Orthorhombic HgIrO3 from first principles

HgIrO3 was derived from CdIrO3 (Cmcm; itself made from CaIrO3 by substitution) by replacing Cd by Hg.

How was it computed?
We optimised the atoms and lattice with plane-wave PBE in VASP, keeping the symmetry. For comparison we relaxed it with the machine-learned potential MACE-MPA-0.

Computing times, on virtual CPUs of a shared server
Method | k-points | One run
PBE (VASP) | 10×10×4 | 4 min on 2 CPUs
r2SCAN (VASP) | 10×10×4 | 6.7 min on 4 CPUs
MACE-MPA-0 | n/a | under 1 s on 1 CPU
One run is the wall time to compute the 10-atom cell from scratch, at fixed geometry with those k-points, plus any analysis of its bands, orbitals and charges, which differs between methods.

A machine-learned potential finds that this structure, once disturbed, distorts and gains at least 57 meV per atom. The density of states is a broadened average over interpolated bands, and can be 20% or more from the value at the Fermi level itself. The orbitals' densities at the program's own Fermi level add up to more than the PBE density of states. Two such values in three are over 10% too low, and some by half.

What does the calculation predict?
Property | Method and value
Formation energy (eV/atom) | PBE gives −0.457, MACE-MPA-0 gives −0.640
Volume per atom (Å³) | PBE gives 13.49, MACE-MPA-0 gives 13.93
Density of states within 0.4 eV of E_F (states/eV per atom) | PBE gives 0.63

It has no band gap in PBE, and the states at the Fermi level are mainly Ir d and O p. Local-orbital PBE in the program SIESTA disagrees on the volume per atom, giving 12.20 Å³.

What is known of its stability?
At 0 K, MACE-MPA-0 finds it unstable against strain.

Where are the atoms?
The crystal is orthorhombic, Cmcm (No. 63), with a = 3.075 Å, b = 11.915 Å, c = 7.362 Å. Its sites are O 8f (0, 0.1054, 0.040), 4c (0, 0.4471, 1/4); Hg 4c (0, 0.2311, 3/4); Ir 4b (0, 1/2, 0).